Relaxed structures: Ag3Sn

The crystal structure of Ag3Sn was changed from Pmmn to Imm2 or P63/mmc. The composition was held, and the atoms and the lattice relaxed within each structure's symmetry.

Ag3Sn (Pmmn), relaxed in r2SCAN-L (VASP):
{"group": "Pmmn", "origin": 2, "cell": {"a": 4.885, "b": 6.051, "c": 5.224}, "sites": [["Ag", "2a", 0.25, 0.25, 0.1742], ["Ag", "4e", 0.25, 0.0007, 0.6644], ["Sn", "2b", 0.25, 0.75, 0.1697]]}

Ag3Sn (Pmmn), relaxed in optB88-vdW (SIESTA):
{"group": "Pmmn", "origin": 2, "cell": {"a": 4.907, "b": 6.07, "c": 5.256}, "sites": [["Ag", "2a", 0.25, 0.25, 0.1803], ["Ag", "4e", 0.25, 0.0009, 0.6633], ["Sn", "2b", 0.25, 0.75, 0.1644]]}

Ag3Sn (Imm2), relaxed in r2SCAN (VASP):
{"group": "Imm2", "cell": {"a": 3.078, "b": 9.53, "c": 5.178}, "sites": [["Ag", "2a", 0, 0, 0.0067], ["Ag", "4d", 0, 0.2544, 0.3357], ["Sn", "2b", 0, 0.5, 0.9999]]}

Ag3Sn (Imm2), relaxed in PBEsol (Quantum ESPRESSO):
{"group": "Imm2", "cell": {"a": 3.035, "b": 9.387, "c": 5.088}, "sites": [["Ag", "2a", 0, 0, 0.0059], ["Ag", "4d", 0, 0.2544, 0.3366], ["Sn", "2b", 0, 0.5, 0.9988]]}

Ag3Sn (Imm2), relaxed in r2SCAN-L (VASP):
{"group": "Imm2", "cell": {"a": 3.087, "b": 9.625, "c": 5.229}, "sites": [["Ag", "2a", 0, 0, 0.9933], ["Ag", "4d", 0, 0.2548, 0.6643], ["Sn", "2b", 0, 0.5, 0.0001]]}

Ag3Sn (Imm2), relaxed in optB88-vdW (SIESTA):
{"group": "Imm2", "cell": {"a": 3.091, "b": 9.726, "c": 5.244}, "sites": [["Ag", "2a", 0, 0, 0.9936], ["Ag", "4d", 0, 0.2573, 0.6625], ["Sn", "2b", 0, 0.5, 0.0035]]}

Ag3Sn (P63/mmc), relaxed in r2SCAN-L (VASP):
{"group": "P6_3/mmc", "cell": {"a": 6.058, "c": 4.865}, "sites": [["Ag", "6h", 0.1631, 0.3263, 0.75], ["Sn", "2c", "1/3", "2/3", 0.25]]}

Ag3Sn (P63/mmc), relaxed in optB88-vdW (SIESTA):
{"group": "P6_3/mmc", "cell": {"a": 6.086, "c": 4.891}, "sites": [["Ag", "6h", 0.1624, 0.3248, 0.75], ["Sn", "2c", "1/3", "2/3", 0.25]]}
